Crystal record: SrMgCu2Cd2 (P-3m1)

SrMgCu2Cd2 was built from SrMgAu2Zn2 (P-3m1) by replacing Au by Cu, then replacing Zn by Cd.

Our DFT code relaxed the cell in r2SCAN, with our DFT code's soft PAW datasets, plane waves to 500 eV, Gaussian smearing of 0.1 eV. A copy was also relaxed with the hybrid HSE06 (our DFT code), PBEsol (our DFT code) and the machine-learned potential PET-OMAD-S.

Computing times, on virtual CPUs of a shared AMD EPYC server
Method | k-points | One run
r2SCAN (our DFT code) | 11×11×6 | 62 s on 1 CPU
PBEsol (our DFT code) | 11×11×6 | 61 s on 1 CPU
r2SCAN-L (VASP) | 11×11×6 | not given
r2SCAN+SOC (our DFT code) | 11×11×6 | 74 s on 2 CPUs
HSE06 (our DFT code) | 9×9×5 | 49 s on 8 CPUs
HSE12s (our DFT code) | 9×9×5 | 59 s on 8 CPUs
PET-OMAD-S | n/a | under 1 s on 1 CPU
One run is the wall time to compute the 6-atom cell from scratch, at fixed geometry with those k-points, plus any analysis of its bands, orbitals and charges, which differs between methods.

HSE06 tends to make a metal's bands too wide and its moments too large, so a GGA is often nearer to measurement. The density of states is a broadened average over interpolated bands, and can be 20% or more from the value at the Fermi level itself.

The crystal is trigonal (P-3m1). Its primitive cell in fractional coordinates:
a, b, c = 4.543, 4.543, 7.398 Å; α, β, γ = 90°, 90°, 120°
Mg 0 0 0.5
Cd 0.3333 0.6667 0.6921
Cd 0.6667 0.3333 0.3079
Sr 0 0 0
Cu 0.3333 0.6667 0.3185
Cu 0.6667 0.3333 0.6815

At 0 K, r2SCAN finds no imaginary vibration at the zone centre, though PET-OMAD-S finds it unstable, with imaginary vibration in a supercell of 48 atoms (down to 32i cm⁻¹).

Property | r2SCAN | HSE06 | PBEsol | PET-OMAD-S
Formation energy (eV/atom) | −0.124 | −0.140 | −0.111 | −0.116
Volume per atom (Å³) | 22.04 | 22.75 | 21.36 | 21.42
Bulk modulus (GPa) | n/a | 44 | 52 | 44
Density of states at E_F (states/eV per atom) | 0.42 | 0.36 | 0.44 | n/a
Shear modulus (GPa) | n/a | n/a | 22 | 18
Debye temperature from elasticity (K) | n/a | n/a | 229 | 207
Highest phonon at Γ (cm⁻¹) | 214 | 201 | 214 | 211

It has no band gap in r2SCAN. It has none in HSE06 or HSE12s either.